Relaxed structures: Ag2In2Si

Hydrostatic pressure was applied to Ag2In2Si. The atoms and the lattice relaxed at each pressure.

Ag2In2Si (Cm), at 4 GPa, relaxed in PBEsol (VASP):
{"group": "Cm", "cell": {"a": 9.391, "b": 4.129, "c": 6.661, "beta": 134.61}, "sites": [["Ag", "2a", 0.002, 0, 0.9872], ["Ag", "2a", 0.3014, 0.5, 0.4021], ["In", "2a", 0.2036, 0, 0.5977], ["In", "2a", 0.3939, 0, 0.1961], ["Si", "2a", 0.0991, 0.5, 0.8169]]}

Ag2In2Si (Cm), at 8 GPa, relaxed in PBEsol (VASP):
{"group": "Cm", "cell": {"a": 9.27, "b": 4.072, "c": 6.597, "beta": 134.61}, "sites": [["Ag", "2a", 0.0134, 0, 0.0112], ["Ag", "2a", 0.3986, 0, 0.596], ["In", "2a", 0.1049, 0.5, 0.402], ["In", "2a", 0.1987, 0, 0.805], ["Si", "2a", 0.2844, 0.5, 0.1859]]}

Ag2In2Si (Cm), at 16 GPa, relaxed in PBEsol (VASP):
{"group": "Cm", "cell": {"a": 9.083, "b": 3.989, "c": 6.47, "beta": 134.48}, "sites": [["Ag", "2a", 0.0113, 0, 0.0099], ["Ag", "2a", 0.3987, 0, 0.5954], ["In", "2a", 0.1044, 0.5, 0.4019], ["In", "2a", 0.1992, 0, 0.8053], ["Si", "2a", 0.2864, 0.5, 0.1875]]}
